Computed properties of Sn2GeSi5 (P3m1)

The starting structure is that of Si (P6_3/mmc), with 1/8 of the Si replaced by Ge and 1/4 of the Si replaced by Sn in one ordered arrangement.

PBEsol: plane-wave DFT (our DFT code), gave the structure
SevenNet-l3i5: machine-learned potential, relaxed for itself

Computing times, on virtual CPUs of a shared Intel Xeon (Granite Rapids) server
Method | k-points | One run
PBEsol (our DFT code) | 8×8×1 | 1.8 min on 1 CPU
r2SCAN (VASP) | 8×8×1 | not given
SevenNet-l3i5 | n/a | under 1 s on 1 CPU
One run is the wall time to compute the 16-atom cell from scratch, at fixed geometry with those k-points, plus any analysis of its bands, orbitals and charges, which differs between methods.

The crystal is trigonal (P3m1). Its primitive cell in extended XYZ format, in Å:
16
Lattice="4.0399 0 0 -2.0199 3.4987 0 0 0 26.7539" pbc="T T T"
Si 0 0 3.618
Si 2.02 1.166 2.911
Si 0 0 5.979
Si 0 0 10.736
Si 2.02 1.166 13.913
Si 2.02 1.166 16.264
Si 0 0 19.854
Si 2.02 1.166 20.546
Si 0 0 23.728
Si 0 0 26.082
Ge 0 0 13.147
Ge 2.02 1.166 22.97
Sn 2.02 1.166 0.311
Sn 2.02 1.166 6.958
Sn 2.02 1.166 9.762
Sn 0 0 17.252

Property | PBEsol | SevenNet-l3i5
Formation energy (eV/atom) | 0.129 | 0.151
Volume per atom (Å³) | 23.63 | 24.52
Bulk modulus (GPa) | n/a | 58
Highest TO phonon at Γ (cm⁻¹) | 454 | 401

It has no band gap in PBEsol.

At 0 K, PBEsol finds no imaginary vibration at the zone centre. In PBEsol it is unstable against its elements.